Crystal record: AgCuZnSiTe3Se (P1)

AgCuZnSiTe3Se was derived from AgCuZnSnSe4 (I-4) by replacing Sn by Si, then replacing 75% of the Se by Te in an ordered pattern.

How was it computed?
HSE06: hybrid DFT (our DFT code), gave the structure
r2SCAN: meta-GGA DFT (our DFT code), relaxed for itself
PET-OMat-S: machine-learned potential, relaxed for itself

Computing times, on virtual CPUs of a shared AMD EPYC server
Method | k-points | One run
HSE06 (our DFT code) | 3×3×3 | 2.3 min on 1 CPU
r2SCAN (our DFT code) | 7×7×7 | 4 min on 2 CPUs
r2SCAN+D4 (our DFT code) | 7×7×7 | 2.8 min on 2 CPUs
PET-OMat-S | n/a | under 1 s on 1 CPU
One run is the wall time to compute the 8-atom cell from scratch, at fixed geometry with those k-points, plus any analysis of its bands, orbitals and charges, which differs between methods. Semilocal runs correct the energies, forces and stresses of HSE06 (our DFT code) for a coarse k-mesh, and a single run's time leaves them out.

Spin-orbit coupling is left out of the properties listed below, though the crystal holds Te. The HSE06 k-mesh is coarse, which can put its gap about 0.05 eV off.

Where are the atoms?
Triclinic, P1 (No. 1), with a = 6.010 Å, b = 6.055 Å, c = 7.279 Å, α = 114.3°, β = 113.5°, γ = 90.4°
Cu (0.263, 0.762, 0.508)
Zn (0.510, 0.485, 0.992)
Te (0.399, 0.383, 0.269), (0.873, 0.882, 0.268), (0.117, 0.599, 0.740)
Se (0.614, 0.136, 0.727)
Ag (0.982, 0.010, 0.987)
Si (0.744, 0.243, 0.508)

What does the calculation predict?
Property | HSE06 | r2SCAN | PET-OMat-S
Band gap (eV) | 1.49 | 0.85 | n/a
Formation energy (eV/atom) | −0.336 | −0.264 | −0.215
Volume per atom (Å³) | 27.10 | 26.75 | 27.50
Bulk modulus (GPa) | n/a | n/a | 47
Harmonic-mean hole mass (m_e) | n/a | 0.25 | n/a
Shear modulus (GPa) | n/a | n/a | 20

In HSE06 the gap is direct. PBEsol in our DFT code disagrees on the band gap, giving 0.42 eV. Local-orbital LDA in the program CP2K disagrees on the band gap, giving 0.46 eV.

What is known of its stability?
At 0 K, HSE06 finds no imaginary vibration at the zone centre. Its HSE06 energy of mixing from AgCuZnSiSe4 and AgCuZnSiTe4 in the I-4 structure is +10 meV/atom.